Relaxed structures from a DFT study of Mo on Al's site in AlP (F-43m)

They can include metastable forms and reference structures, such as a clean host or a free molecule. Learned potentials proposed many of the starting structures, and made any amorphous part.

A periodic cell (Al63MoP64, charge +2, atomic moments summing to 0.9 μB), relaxed in r2SCAN:
128
Lattice="-10.9567 0 10.9567 0 10.9567 10.9567 -10.9567 10.9567 0" pbc="T T T"
Al -5.473 5.472 0.012
Al -2.774 2.773 0.056
Al -8.173 8.175 0.05
Al -2.772 0.047 2.777
Al -5.49 2.745 2.754
Al -0.048 2.769 2.778
Al -8.209 5.465 2.752
Al -2.749 5.488 2.755
Al -10.914 8.186 2.775
Al -5.467 8.208 2.753
Al -8.192 10.913 2.771
P -4.109 4.108 4.112
P -6.848 6.847 4.111
P -9.588 9.589 4.123
P -12.324 12.322 4.128
Al -5.479 0.007 5.478
Al -8.21 2.744 5.467
Al -2.747 2.744 5.488
Al -10.948 5.476 5.478
Al -5.479 5.476 5.478
Al -0.009 5.476 5.478
Al -13.692 8.216 5.487
Al -8.209 8.209 5.487
Al -2.748 8.209 5.469
Al -5.479 10.947 5.478
Al -10.956 10.954 5.502
Al -8.219 13.693 5.489
P -6.848 4.107 6.843
P -9.591 6.85 6.845
P -4.11 6.847 6.844
P -6.85 9.592 6.846
P -15.063 12.319 6.847
P -12.321 15.062 6.848
P -12.328 9.584 6.852
P -9.586 12.327 6.853
Al -8.185 0.047 8.18
Al -5.467 2.745 8.201
Al -10.91 2.767 8.178
Al -13.694 5.485 8.222
Al -8.209 5.488 8.201
Al -2.748 5.465 8.203
Al -16.426 8.215 8.224
Al -10.956 8.218 8.221
Al -5.489 8.209 8.202
Al -0.044 8.186 8.18
Al -2.765 10.912 8.184
Al -13.693 10.954 8.223
Al -8.22 10.954 8.222
Al -10.957 13.691 8.223
Al -5.486 13.693 8.224
Al -8.218 16.424 8.225
P -9.59 4.125 9.579
P -6.849 6.848 9.585
P -12.327 6.85 9.588
P -15.063 9.585 9.59
P -9.589 9.587 9.586
P -4.124 9.591 9.58
P -17.787 12.324 9.582
P -12.326 12.324 9.587
P -6.851 12.326 9.588
P -15.066 15.064 9.586
P -9.587 15.062 9.59
P -12.326 17.789 9.582
Al -8.182 2.775 10.9
Al -5.482 5.474 10.943
Al -2.784 8.176 10.904
Al -10.957 5.494 10.956
Al -13.693 8.218 10.961
Al -8.221 8.218 10.951
Al -16.418 10.954 10.957
Al -10.957 10.955 10.956
Al -5.496 10.955 10.956
Al -13.694 13.691 10.952
Al -8.22 13.691 10.961
Al -10.956 16.419 10.956
Mo -10.953 21.884 10.96
P -12.324 4.126 12.332
P -15.065 6.848 12.327
P -9.586 6.85 12.324
P -17.79 9.589 12.333
P -12.325 9.587 12.326
P -6.851 9.585 12.323
P -20.566 12.337 12.277
P -15.063 12.326 12.324
P -9.588 12.324 12.325
P -4.127 12.323 12.331
P -17.807 15.064 12.328
P -12.326 15.062 12.322
P -6.848 15.064 12.327
P -15.071 17.799 12.328
P -9.587 17.79 12.331
P -12.34 20.536 12.301
Al -8.219 5.486 13.691
Al -10.958 8.218 13.691
Al -5.488 8.216 13.689
Al -13.693 10.954 13.69
Al -8.221 10.955 13.69
Al -16.427 13.693 13.689
Al -10.956 13.691 13.689
Al -13.695 16.424 13.688
P -12.323 6.85 15.067
P -15.064 9.592 15.066
P -9.586 9.584 15.06
P -17.811 12.335 15.058
P -12.328 12.327 15.059
P -6.85 12.32 15.065
P -20.535 15.062 15.063
P -15.068 15.067 15.063
P -9.592 15.062 15.065
P -17.805 17.804 15.065
P -12.334 17.803 15.061
P -15.064 20.533 15.062
Al -8.221 8.216 16.427
Al -10.957 10.954 16.41
Al -13.694 13.693 16.423
Al -16.436 16.434 16.435
P -12.325 9.59 17.788
P -15.059 12.335 17.811
P -9.59 12.322 17.785
P -17.803 15.066 17.806
P -12.335 15.06 17.807
P -20.537 17.803 17.808
P -15.066 17.803 17.804
P -17.806 20.534 17.808
P -15.062 15.062 20.541
P -17.799 17.798 20.542
P -12.301 12.329 20.598
P -20.533 20.535 20.568

A periodic cell (Al26MoP27, charge +1, atomic moments summing to 1.6 μB), relaxed in r2SCAN:
54
Lattice="-8.2175 0 8.2175 0 8.2175 8.2175 -8.2175 8.2175 0" pbc="T T T"
Al -2.743 2.748 0.035
Al -5.446 5.449 0.026
Al -0.035 2.752 2.744
Al -2.75 5.482 2.75
Al -2.76 0.043 2.759
Al -8.196 5.449 2.773
Al -5.46 8.209 2.758
P -4.109 4.102 4.109
P -6.848 6.856 4.11
P -9.583 9.59 4.12
Al -0.028 5.451 5.447
Al -5.458 0.043 5.459
Al -8.186 2.748 5.476
Al -10.949 5.482 5.487
Al -5.47 5.481 5.466
Al -8.217 8.212 5.487
Al -2.754 8.207 5.465
Al -5.486 10.949 5.486
Al -10.952 10.96 5.482
P -6.844 4.131 6.841
P -4.115 6.856 6.845
P -6.85 9.585 6.849
P -9.585 6.849 6.851
P -12.314 9.591 6.852
P -9.581 12.326 6.855
Al -5.473 2.752 8.181
Al -8.217 5.483 8.218
Al -2.772 5.451 8.188
Al -10.949 8.212 8.218
Al -5.487 8.213 8.218
Al -8.217 10.943 8.218
Mo -8.211 16.374 8.225
P -9.594 4.132 9.592
P -6.851 6.849 9.585
P -12.324 6.857 9.589
P -15.076 9.591 9.574
P -9.587 9.585 9.586
P -4.124 9.592 9.584
P -12.338 12.316 9.595
P -6.856 12.328 9.581
P -9.616 15.045 9.61
Al -5.488 5.483 10.95
Al -8.217 8.213 10.948
Al -10.95 10.949 10.951
Al -5.484 10.962 10.954
P -9.589 6.857 12.322
P -12.325 9.607 12.33
P -6.853 9.591 12.315
P -15.061 12.316 12.316
P -9.596 12.314 12.341
P -12.327 15.065 12.326
P -15.041 15.045 15.04
P -9.571 9.583 15.085
P -12.313 12.314 15.059

A periodic cell (Al26MoP27, charge +2, net moment 1 μB), relaxed in HSE06:
54
Lattice="-8.2175 0 8.2175 0 8.2175 8.2175 -8.2175 8.2175 0" pbc="T T T"
Al -2.759 2.764 0.069
Al -5.426 5.436 0.057
Al -5.479 2.745 2.748
Al -2.773 0.058 2.778
Al -0.053 2.77 2.777
Al -8.176 5.447 2.775
Al -2.744 5.482 2.755
Al -5.456 8.181 2.766
P -4.108 4.11 4.109
P -6.856 6.861 4.114
P -9.579 9.583 4.127
Al -5.445 0.058 5.441
Al -8.166 2.766 5.443
Al -0.043 5.448 5.443
Al -2.738 2.743 5.471
Al -10.944 5.484 5.496
Al -5.474 5.481 5.461
Al -8.215 8.217 5.502
Al -2.76 8.179 5.451
Al -5.485 10.95 5.498
P -6.855 4.134 6.839
P -4.125 6.861 6.841
P -12.309 9.585 6.847
P -9.581 12.319 6.849
P -9.585 6.852 6.852
P -6.849 9.591 6.853
Al -5.455 2.77 8.149
Al -2.788 5.44 8.158
Al -8.217 5.494 8.218
Al -10.94 8.217 8.218
Al -5.494 8.218 8.217
Al -8.217 10.944 8.218
Mo -8.208 16.372 8.226
P -15.117 9.607 9.516
P -9.581 4.133 9.595
P -12.312 6.861 9.592
P -6.849 6.852 9.582
P -9.586 9.591 9.582
P -4.127 9.586 9.59
P -12.339 12.32 9.589
P -6.853 12.32 9.586
P -9.617 15.061 9.569
Al -5.49 5.486 10.941
Al -8.219 8.217 10.933
Al -10.948 10.951 10.937
P -9.579 6.862 12.319
P -12.325 9.615 12.326
P -6.856 9.583 12.308
P -15.048 12.324 12.327
P -9.604 12.322 12.329
P -12.326 15.05 12.328
P -9.527 9.59 15.149
P -12.31 12.315 15.064
P -15.038 15.056 15.082

A periodic cell (Al26MoP27, net moment 3 μB), relaxed in HSE06:
54
Lattice="-8.2175 0 8.2175 0 8.2175 8.2175 -8.2175 8.2175 0" pbc="T T T"
Al -2.743 0.02 2.745
Al -5.481 2.745 2.736
Al -2.727 5.457 2.73
Al -8.208 5.488 2.752
Al -5.444 8.194 2.776
Al -8.207 10.946 2.751
P -4.107 4.109 4.11
P -6.84 6.845 4.127
P -9.584 9.591 4.12
Al -2.771 8.2 5.444
Al -5.474 0.02 5.473
Al -10.953 5.478 5.483
Al -5.486 5.457 5.491
Al -8.212 8.214 5.487
Al -10.951 10.963 5.485
Al -5.476 10.954 5.48
P -4.12 6.847 6.842
P -9.584 12.344 6.849
P -6.856 4.084 6.855
P -9.583 6.848 6.853
P -12.317 9.591 6.851
P -6.85 9.596 6.852
Mo -8.224 0.059 8.212
Al -13.687 5.489 8.228
Al -8.217 5.465 8.218
Al -2.744 5.491 8.21
Al -10.95 8.215 8.223
Al -5.483 8.215 8.214
Al -13.687 10.944 8.227
Al -2.752 10.95 8.205
Al -8.216 10.969 8.219
P -9.579 4.084 9.579
P -12.311 6.845 9.595
P -6.851 6.847 9.583
P -9.583 9.596 9.584
P -4.116 9.592 9.584
P -12.324 12.332 9.588
P -6.848 12.343 9.589
P -9.584 15.071 9.597
P -15 9.561 9.657
Al -5.481 5.479 10.954
Al -8.22 8.215 10.95
Al -10.955 10.954 10.959
P -9.592 6.847 12.312
P -12.327 9.597 12.326
P -6.851 9.592 12.316
P -15.063 12.332 12.329
P -9.59 12.335 12.322
P -12.326 15.07 12.327
Al -8.223 5.49 13.688
Al -8.23 10.951 13.68
P -9.663 9.587 14.984
P -12.33 12.335 15.065
P -15.059 15.073 15.066

A periodic cell (Al26MoP27, charge -1), relaxed in HSE06:
54
Lattice="-8.2175 0 8.2175 0 8.2175 8.2175 -8.2175 8.2175 0" pbc="T T T"
P -4.107 4.111 4.109
P -6.846 6.848 4.104
P -9.589 9.589 4.104
Al -5.481 5.481 5.482
Al -8.217 8.216 5.469
Al -10.955 10.948 5.48
P -6.846 4.109 6.847
P -4.103 6.848 6.847
P -9.586 6.85 6.847
P -12.33 9.589 6.846
P -6.847 9.588 6.848
P -9.589 12.325 6.845
Mo -8.22 0.017 8.216
Al -8.217 5.471 8.219
Al -10.964 8.215 8.218
Al -5.467 8.216 8.219
Al -13.699 10.947 8.231
Al -8.217 10.96 8.219
Al -10.941 13.698 8.232
P -9.588 4.108 9.589
P -12.33 6.849 9.589
P -6.847 6.852 9.587
P -15.061 9.586 9.593
P -9.587 9.587 9.589
P -4.103 9.589 9.591
P -12.327 12.331 9.583
P -6.844 12.325 9.591
P -9.559 15.074 9.564
Al -8.232 13.696 10.946
Al -10.938 16.412 10.941
Al -10.952 5.481 10.954
Al -13.695 8.234 10.958
Al -8.216 8.215 10.968
Al -16.42 10.948 10.955
Al -5.478 10.948 10.958
Al -10.957 10.963 10.958
Al -13.691 13.696 10.962
P -9.588 6.849 12.333
P -12.327 9.6 12.325
P -6.845 9.589 12.333
P -15.068 12.332 12.326
P -9.586 12.332 12.326
P -12.326 15.081 12.326
Al -10.958 8.235 13.696
Al -13.695 10.963 13.695
Al -8.23 10.951 13.697
Al -16.419 13.698 13.711
Al -10.961 13.697 13.692
Al -13.71 16.412 13.715
P -9.596 9.595 15.054
P -12.327 12.331 15.068
P -15.089 15.074 15.093
Al -10.954 10.95 16.423
Al -13.707 13.698 16.422

A periodic cell (Al26MoP27, charge +3), relaxed in HSE06:
54
Lattice="-8.2175 0 8.2175 0 8.2175 8.2175 -8.2175 8.2175 0" pbc="T T T"
Al -2.79 2.795 0.084
Al -5.429 5.433 0.067
Al -5.476 2.756 2.743
Al -2.792 0.082 2.793
Al -0.077 2.792 2.787
Al -8.155 5.433 2.79
Al -2.75 5.474 2.75
Al -5.431 8.148 2.786
P -4.108 4.108 4.11
P -6.853 6.856 4.125
P -9.576 9.583 4.132
Al -5.424 0.082 5.425
Al -8.138 2.793 5.43
Al -0.066 5.431 5.426
Al -2.788 8.143 5.429
Al -2.739 2.752 5.476
Al -10.939 5.495 5.496
Al -5.469 5.474 5.466
Al -8.213 8.215 5.506
Al -5.495 10.943 5.495
P -6.854 4.136 6.855
P -9.585 6.856 6.851
P -4.128 6.856 6.853
P -12.301 9.584 6.856
P -6.851 9.589 6.851
P -9.576 12.315 6.857
Al -5.427 2.792 8.137
Al -2.79 5.43 8.148
Al -8.217 5.509 8.217
Al -10.929 8.216 8.222
Al -5.506 8.216 8.214
Al -8.216 10.932 8.219
Mo -8.205 16.365 8.231
P -15.136 9.56 9.508
P -9.579 4.137 9.581
P -12.308 6.856 9.583
P -6.851 6.856 9.585
P -9.584 9.589 9.584
P -4.134 9.584 9.579
P -12.33 12.325 9.607
P -6.858 12.317 9.579
P -9.6 15.095 9.583
Al -5.495 5.495 10.94
Al -8.221 8.216 10.929
Al -10.94 10.943 10.94
P -9.581 6.856 12.307
P -12.325 9.617 12.328
P -6.856 9.584 12.303
P -15.045 12.325 12.321
P -9.609 12.323 12.332
P -12.326 15.05 12.326
P -12.321 12.325 15.045
P -15.064 15.095 15.058
P -9.497 9.533 15.165

A periodic cell (Al26MoP27, charge -3), relaxed in HSE06:
54
Lattice="-8.2175 0 8.2175 0 8.2175 8.2175 -8.2175 8.2175 0" pbc="T T T"
Al -5.502 8.208 2.733
P -4.107 4.098 4.112
P -6.852 6.843 4.117
P -9.583 9.586 4.105
Al -5.488 5.478 5.496
Al -8.207 8.218 5.483
Al -2.727 8.185 5.472
Al -10.944 10.937 5.496
P -6.833 4.088 6.846
P -6.829 9.607 6.841
P -9.582 6.847 6.861
P -4.102 6.835 6.858
P -12.346 9.586 6.853
P -9.584 12.335 6.851
Mo -8.265 0.121 8.176
Al -8.211 5.443 8.223
Al -10.962 8.22 8.227
Al -5.468 8.217 8.216
Al -8.211 10.967 8.223
Al -13.728 10.923 8.279
Al -10.895 13.733 8.254
P -9.49 15.092 9.533
P -9.591 4.089 9.6
P -12.334 6.843 9.581
P -6.844 6.845 9.583
P -15.055 9.53 9.62
P -9.597 9.607 9.601
P -4.081 9.585 9.587
P -12.324 12.342 9.567
P -6.844 12.339 9.592
Al -10.948 5.477 10.941
Al -16.385 10.925 10.941
Al -5.484 10.936 10.944
Al -8.235 13.726 10.931
Al -10.894 16.379 10.918
Al -8.216 8.218 10.957
Al -10.969 10.98 10.981
Al -13.683 13.687 10.958
P -9.575 6.833 12.314
P -12.329 9.575 12.324
P -6.842 9.586 12.336
P -15.074 12.347 12.31
P -9.579 12.35 12.338
P -12.324 15.099 12.33
Al -8.24 10.946 13.701
Al -13.681 10.982 13.675
Al -16.403 13.721 13.729
Al -10.961 13.688 13.7
Al -13.751 16.379 13.748
P -9.66 9.6 14.97
P -12.331 12.35 15.084
P -15.157 15.095 15.133
Al -10.938 10.947 16.396
Al -13.754 13.739 16.409

A periodic cell (Al26MoP27, charge -2, net moment 1 μB), relaxed in HSE06:
54
Lattice="-8.2175 0 8.2175 0 8.2175 8.2175 -8.2175 8.2175 0" pbc="T T T"
Al -5.483 8.217 2.733
P -4.104 4.099 4.107
P -6.845 6.839 4.106
P -9.586 9.582 4.1
Al -5.478 5.475 5.486
Al -8.209 8.213 5.469
Al -10.944 10.942 5.486
P -6.835 4.09 6.842
P -9.581 6.845 6.85
P -12.334 9.582 6.841
P -6.838 9.591 6.845
P -9.582 12.333 6.844
P -4.096 6.836 6.85
Mo -8.234 0.101 8.193
Al -8.211 5.451 8.215
Al -10.964 8.213 8.218
Al -5.459 8.212 8.214
Al -8.21 10.967 8.218
Al -13.702 10.926 8.252
Al -10.912 13.718 8.25
P -9.505 15.089 9.527
P -9.585 4.091 9.59
P -12.327 6.84 9.584
P -6.842 6.843 9.581
P -15.038 9.559 9.618
P -9.584 9.589 9.588
P -4.087 9.581 9.589
P -12.323 12.334 9.575
P -6.84 12.335 9.588
Al -10.945 5.474 10.947
Al -16.397 10.928 10.95
Al -5.478 10.939 10.946
Al -8.239 13.717 10.928
Al -10.904 16.38 10.916
Al -8.211 8.212 10.964
Al -10.959 10.966 10.965
Al -13.68 13.691 10.963
P -9.577 6.837 12.324
P -12.323 9.584 12.321
P -6.837 9.582 12.334
P -15.067 12.334 12.319
P -9.579 12.339 12.326
P -12.321 15.095 12.324
Al -10.951 8.211 13.688
Al -8.237 10.942 13.691
Al -13.681 10.966 13.684
Al -16.398 13.715 13.723
Al -10.961 13.692 13.688
Al -13.733 16.381 13.737
P -9.637 9.597 14.998
P -12.324 12.338 15.072
P -15.13 15.09 15.127
Al -10.949 10.941 16.403
Al -13.728 13.722 16.405

A periodic cell (Al26MoP27, charge -1), relaxed in HSE06:
54
Lattice="-8.2175 0 8.2175 0 8.2175 8.2175 -8.2175 8.2175 0" pbc="T T T"
Al -5.454 8.203 2.767
Al -8.199 10.945 2.753
P -4.108 4.104 4.11
P -6.844 6.836 4.116
P -9.586 9.583 4.108
Al -5.485 5.46 5.492
Al -8.211 8.212 5.476
Al -2.761 8.202 5.454
Al -10.954 10.945 5.481
P -4.109 6.836 6.848
P -12.33 9.583 6.847
P -9.588 12.328 6.844
P -6.852 4.082 6.854
P -9.584 6.848 6.852
P -6.846 9.59 6.851
Mo -8.226 0.154 8.206
Al -8.217 5.461 8.218
Al -10.962 8.212 8.223
Al -5.471 8.211 8.216
Al -13.684 10.942 8.241
Al -2.757 10.949 8.197
Al -8.215 10.966 8.22
Al -10.923 13.714 8.234
Al -5.507 13.714 8.206
P -9.528 15.098 9.534
P -9.583 4.083 9.582
P -12.324 6.837 9.59
P -6.85 6.846 9.585
P -9.586 9.59 9.586
P -4.104 9.582 9.591
P -12.317 12.34 9.586
P -6.844 12.329 9.595
P -14.995 9.579 9.668
Al -10.947 5.461 10.947
Al -8.229 13.719 10.931
Al -10.925 16.401 10.933
Al -8.22 8.212 10.961
Al -5.479 10.943 10.957
Al -10.958 10.959 10.963
Al -13.69 13.695 10.962
P -9.588 6.836 12.322
P -12.325 9.591 12.327
P -6.847 9.582 12.33
P -15.066 12.341 12.334
P -9.587 12.347 12.316
P -12.326 15.082 12.326
Al -13.69 10.959 13.694
Al -8.235 10.952 13.676
Al -16.421 13.716 13.723
Al -10.96 13.697 13.693
Al -13.723 16.401 13.722
P -9.674 9.609 14.97
P -12.335 12.345 15.066
P -15.118 15.095 15.123

A periodic cell (Al26MoP27, net moment 1 μB), relaxed in HSE06:
54
Lattice="-8.2175 0 8.2175 0 8.2175 8.2175 -8.2175 8.2175 0" pbc="T T T"
Al -5.466 5.468 0.004
Al -2.74 0.011 2.739
Al -0.012 2.746 2.738
Al -8.216 5.484 2.734
P -4.114 4.115 4.107
P -6.85 6.859 4.102
P -9.589 9.595 4.107
Al -5.485 0.012 5.475
Al -8.216 2.741 5.479
Al -2.739 2.744 5.477
Al -10.955 5.483 5.473
Al -5.481 5.489 5.475
Al -0.008 5.479 5.472
Al -8.219 8.221 5.475
P -6.852 4.122 6.839
P -9.591 6.856 6.844
P -4.109 6.859 6.841
P -12.33 9.599 6.841
P -6.849 9.594 6.846
P -9.59 12.336 6.846
Al -10.953 2.743 8.218
Al -5.489 2.742 8.209
Al -8.22 5.484 8.214
Al -2.756 5.47 8.212
Al -10.963 8.224 8.212
Al -5.477 8.222 8.216
Al -8.22 10.961 8.215
Mo -8.211 16.416 8.215
P -9.591 4.122 9.587
P -12.326 6.856 9.588
P -6.852 6.859 9.584
P -15.076 9.591 9.586
P -9.591 9.594 9.583
P -4.109 9.597 9.585
P -12.342 12.325 9.584
P -6.852 12.334 9.585
P -9.6 15.072 9.569
Al -10.958 5.486 10.958
Al -5.483 5.487 10.954
Al -13.693 8.227 10.958
Al -8.222 8.222 10.957
Al -10.958 10.963 10.951
Al -5.482 10.959 10.952
P -9.592 6.86 12.329
P -12.33 9.604 12.32
P -6.854 9.599 12.322
P -15.066 12.33 12.323
P -9.583 12.332 12.321
P -12.33 15.08 12.326
Al -10.965 8.233 13.688
Al -13.695 10.962 13.698
P -9.584 9.585 15.07
P -12.318 12.33 15.065
P -15.057 15.06 15.073

A periodic cell (Al26MoP27, charge +3), relaxed in DD-RSH-CAM:
54
Lattice="-8.2175 0 8.2175 0 8.2175 8.2175 -8.2175 8.2175 0" pbc="T T T"
Al -2.79 2.794 0.085
Al -5.429 5.433 0.068
Al -5.476 2.756 2.743
Al -2.791 0.083 2.792
Al -0.078 2.791 2.787
Al -8.154 5.433 2.79
Al -2.75 5.474 2.75
Al -5.431 8.148 2.785
P -4.108 4.109 4.11
P -6.853 6.856 4.125
P -9.576 9.583 4.133
Al -5.424 0.083 5.426
Al -8.137 2.792 5.431
Al -0.066 5.431 5.427
Al -2.787 8.142 5.43
Al -2.739 2.753 5.475
Al -10.939 5.495 5.496
Al -5.469 5.474 5.466
Al -8.213 8.214 5.506
Al -5.495 10.943 5.495
P -6.854 4.136 6.855
P -9.585 6.856 6.851
P -4.129 6.856 6.853
P -12.3 9.584 6.856
P -6.851 9.589 6.851
P -9.576 12.315 6.857
Al -5.427 2.792 8.136
Al -2.79 5.43 8.147
Al -8.217 5.509 8.217
Al -10.929 8.215 8.222
Al -5.506 8.215 8.214
Al -8.216 10.932 8.219
Mo -8.205 16.365 8.231
P -15.139 9.558 9.505
P -9.579 4.138 9.581
P -12.308 6.856 9.583
P -6.851 6.856 9.585
P -9.584 9.589 9.584
P -4.135 9.584 9.579
P -12.33 12.325 9.607
P -6.858 12.317 9.578
P -9.598 15.097 9.581
Al -5.495 5.495 10.939
Al -8.221 8.216 10.929
Al -10.94 10.942 10.94
P -9.581 6.856 12.307
P -12.325 9.618 12.328
P -6.857 9.584 12.302
P -15.044 12.325 12.321
P -9.61 12.323 12.332
P -12.326 15.049 12.326
P -12.321 12.325 15.044
P -15.066 15.097 15.06
P -9.495 9.531 15.168

A periodic cell (Al26MoP27, charge +2, net moment 1 μB), relaxed in DD-RSH-CAM:
54
Lattice="-8.2175 0 8.2175 0 8.2175 8.2175 -8.2175 8.2175 0" pbc="T T T"
Al -2.757 2.764 0.069
Al -5.426 5.436 0.058
Al -5.479 2.745 2.748
Al -2.773 0.059 2.778
Al -0.052 2.769 2.777
Al -8.176 5.448 2.774
Al -2.744 5.481 2.755
Al -5.457 8.181 2.766
P -4.108 4.11 4.109
P -6.857 6.862 4.114
P -9.578 9.583 4.127
Al -5.446 0.058 5.441
Al -8.166 2.765 5.443
Al -0.043 5.449 5.444
Al -2.738 2.744 5.471
Al -10.944 5.484 5.497
Al -5.474 5.481 5.461
Al -8.215 8.217 5.502
Al -2.76 8.18 5.451
Al -5.484 10.95 5.499
P -6.856 4.134 6.839
P -4.125 6.861 6.841
P -12.308 9.586 6.847
P -9.581 12.319 6.849
P -9.585 6.853 6.852
P -6.849 9.591 6.853
Al -5.456 2.77 8.148
Al -2.788 5.439 8.157
Al -8.217 5.494 8.218
Al -10.941 8.217 8.219
Al -5.493 8.218 8.217
Al -8.217 10.944 8.218
Mo -8.208 16.371 8.226
P -15.116 9.606 9.515
P -9.581 4.134 9.596
P -12.312 6.861 9.593
P -6.848 6.853 9.581
P -9.586 9.591 9.582
P -4.128 9.587 9.59
P -12.34 12.32 9.589
P -6.853 12.32 9.586
P -9.619 15.061 9.567
Al -5.49 5.486 10.94
Al -8.219 8.216 10.933
Al -10.948 10.951 10.937
P -9.579 6.862 12.319
P -12.325 9.616 12.326
P -6.857 9.583 12.308
P -15.047 12.324 12.327
P -9.605 12.322 12.329
P -12.326 15.05 12.328
P -12.309 12.315 15.064
P -15.037 15.056 15.084
P -9.527 9.589 15.151

A periodic cell (Al26MoP27, net moment 3 μB), relaxed in DD-RSH-CAM:
54
Lattice="-8.2175 0 8.2175 0 8.2175 8.2175 -8.2175 8.2175 0" pbc="T T T"
Al -2.742 0.018 2.744
Al -8.208 5.491 2.747
Al -2.731 5.462 2.736
Al -8.201 10.944 2.743
Al -5.441 8.188 2.779
P -4.107 4.1 4.11
P -6.847 6.848 4.13
P -9.581 9.594 4.112
Al -2.774 8.194 5.441
Al -5.474 0.019 5.475
Al -10.955 5.473 5.481
Al -5.481 5.462 5.486
Al -8.218 8.219 5.489
Al -10.948 10.957 5.487
P -6.85 4.087 6.848
P -4.123 6.849 6.848
P -6.846 9.598 6.849
P -9.583 6.84 6.852
P -12.323 9.595 6.854
P -9.584 12.342 6.85
Mo -8.226 0.061 8.21
Al -13.692 5.493 8.227
Al -8.217 5.457 8.218
Al -2.739 5.495 8.212
Al -10.948 8.217 8.217
Al -5.484 8.217 8.22
Al -13.696 10.943 8.233
Al -8.216 10.965 8.219
P -9.585 4.087 9.587
P -12.308 6.848 9.59
P -6.851 6.84 9.583
P -9.588 9.599 9.587
P -4.11 9.595 9.582
P -12.322 12.333 9.581
P -6.848 12.341 9.588
P -9.581 15.077 9.597
P -14.996 9.55 9.661
Al -8.215 8.219 10.947
Al -10.958 10.959 10.962
Al -5.483 10.957 10.951
Al -13.696 13.691 10.955
P -9.585 6.849 12.31
P -12.327 9.594 12.326
P -6.853 9.594 12.324
P -15.07 12.335 12.33
P -9.583 12.337 12.321
P -12.326 15.071 12.326
Al -8.222 5.494 13.694
Al -8.235 10.95 13.686
Al -13.691 10.959 13.694
P -9.67 9.58 14.977
P -12.332 12.336 15.072
P -15.06 15.078 15.069
Al -10.962 10.949 16.418

A periodic cell (Al26MoP27, charge -1), relaxed in DD-RSH-CAM:
54
Lattice="-8.2175 0 8.2175 0 8.2175 8.2175 -8.2175 8.2175 0" pbc="T T T"
P -4.107 4.112 4.109
P -6.846 6.849 4.104
P -9.589 9.591 4.104
Al -5.481 5.48 5.482
Al -8.217 8.216 5.469
Al -10.955 10.949 5.48
P -6.847 4.109 6.847
P -4.104 6.849 6.846
P -9.586 6.85 6.847
P -12.33 9.59 6.847
P -6.847 9.588 6.848
P -9.589 12.327 6.845
Mo -8.219 0.009 8.216
Al -8.217 5.47 8.219
Al -10.964 8.215 8.218
Al -5.467 8.216 8.219
Al -13.7 10.946 8.232
Al -8.217 10.961 8.219
Al -10.943 13.699 8.233
P -9.588 4.108 9.589
P -12.33 6.85 9.59
P -6.846 6.851 9.587
P -15.062 9.584 9.592
P -9.587 9.588 9.589
P -4.103 9.591 9.59
P -12.327 12.33 9.582
P -6.844 12.327 9.591
P -9.563 15.073 9.568
Al -8.232 13.697 10.947
Al -10.94 16.414 10.943
Al -10.952 5.481 10.954
Al -13.695 8.236 10.958
Al -8.216 8.215 10.967
Al -16.419 10.947 10.953
Al -5.479 10.949 10.958
Al -10.957 10.963 10.958
Al -13.691 13.695 10.961
P -9.589 6.85 12.333
P -12.327 9.601 12.325
P -6.846 9.59 12.333
P -15.069 12.331 12.326
P -9.585 12.332 12.326
P -12.326 15.081 12.326
Al -10.958 8.237 13.696
Al -13.695 10.962 13.695
Al -8.232 10.95 13.699
Al -16.419 13.699 13.709
Al -10.961 13.695 13.692
Al -13.709 16.414 13.713
P -9.594 9.591 15.056
P -12.326 12.331 15.068
P -15.085 15.074 15.089
Al -10.952 10.948 16.42
Al -13.705 13.698 16.421

A periodic cell (Al26MoP27, charge -3), relaxed in DD-RSH-CAM:
54
Lattice="-8.2175 0 8.2175 0 8.2175 8.2175 -8.2175 8.2175 0" pbc="T T T"
Al -5.503 8.211 2.731
P -4.107 4.098 4.112
P -6.851 6.844 4.114
P -9.581 9.587 4.106
Al -5.489 5.478 5.495
Al -8.206 8.218 5.484
Al -2.724 8.191 5.474
Al -10.943 10.937 5.497
P -6.834 4.09 6.844
P -6.829 9.607 6.84
P -9.58 6.848 6.863
P -4.101 6.837 6.856
P -12.345 9.587 6.855
P -9.583 12.333 6.852
Mo -8.256 0.1 8.183
Al -8.211 5.443 8.223
Al -10.96 8.219 8.229
Al -5.471 8.216 8.215
Al -8.21 10.964 8.223
Al -13.728 10.927 8.277
Al -10.899 13.728 8.251
P -9.502 15.088 9.538
P -9.592 4.091 9.6
P -12.335 6.844 9.582
P -6.846 6.847 9.582
P -15.057 9.536 9.616
P -9.597 9.607 9.602
P -4.083 9.586 9.584
P -12.325 12.342 9.569
P -6.845 12.339 9.592
Al -10.948 5.477 10.941
Al -16.386 10.929 10.941
Al -5.486 10.936 10.943
Al -8.236 13.724 10.93
Al -10.899 16.384 10.921
Al -8.216 8.218 10.956
Al -10.967 10.979 10.98
Al -13.686 13.687 10.956
P -9.577 6.835 12.316
P -12.33 9.576 12.323
P -6.846 9.589 12.335
P -15.073 12.348 12.31
P -9.579 12.352 12.338
P -12.324 15.096 12.33
Al -8.243 10.947 13.704
Al -13.683 10.982 13.676
Al -16.406 13.717 13.727
Al -10.958 13.688 13.702
Al -13.748 16.385 13.743
P -9.648 9.594 14.984
P -12.331 12.35 15.083
P -15.148 15.09 15.122
Al -10.936 10.948 16.395
Al -13.752 13.735 16.41
